Relaxed structures: SrCO3

In SrCO3, every Sr atom was replaced by Ca or Pb. Each began in the structure of SrCO3, and the atoms and the lattice relaxed within its symmetry.

SrCO3 (Pmmn), unstable to distortion according to a learned potential, relaxed in PBEsol (VASP):
{"group": "Pmmn", "origin": 2, "cell": {"a": 4.973, "b": 5.197, "c": 4.436}, "sites": [["C", "2b", 0.25, 0.75, 0.5075], ["O", "2b", 0.25, 0.75, 0.8011], ["O", "4e", 0.25, 0.5334, 0.3646], ["Sr", "2a", 0.25, 0.25, 0.883]]}

SrCO3 (Pmmn), unstable to distortion according to a learned potential, relaxed in r2SCAN (VASP):
{"group": "Pmmn", "origin": 2, "cell": {"a": 5.008, "b": 5.226, "c": 4.455}, "sites": [["C", "2b", 0.25, 0.75, 0.5062], ["O", "2b", 0.25, 0.75, 0.7976], ["O", "4e", 0.25, 0.5353, 0.3637], ["Sr", "2a", 0.25, 0.25, 0.8822]]}

CaCO3 (Pmmn), held on the lattice of SrCO3, relaxed in HSE06 (VASP):
{"group": "Pmmn", "origin": 2, "cell": {"a": 5.128, "b": 5.203, "c": 4.456}, "sites": [["C", "2b", 0.25, 0.75, 0.4984], ["Ca", "2a", 0.25, 0.25, 0.9267], ["O", "2b", 0.25, 0.75, 0.79], ["O", "4e", 0.25, 0.5345, 0.3585]]}

CaCO3 (Pmmn), held on the lattice of SrCO3, relaxed in PBEsol (VASP):
{"group": "Pmmn", "origin": 2, "cell": {"a": 4.973, "b": 5.197, "c": 4.436}, "sites": [["C", "2b", 0.25, 0.75, 0.4997], ["Ca", "2a", 0.25, 0.25, 0.9249], ["O", "2b", 0.25, 0.75, 0.7951], ["O", "4e", 0.25, 0.5325, 0.358]]}

CaCO3 (Pmmn), held on the lattice of SrCO3, relaxed in r2SCAN (VASP):
{"group": "Pmmn", "origin": 2, "cell": {"a": 5.008, "b": 5.226, "c": 4.455}, "sites": [["C", "2b", 0.25, 0.75, 0.4992], ["Ca", "2a", 0.25, 0.25, 0.9136], ["O", "2b", 0.25, 0.75, 0.7923], ["O", "4e", 0.25, 0.5343, 0.3578]]}
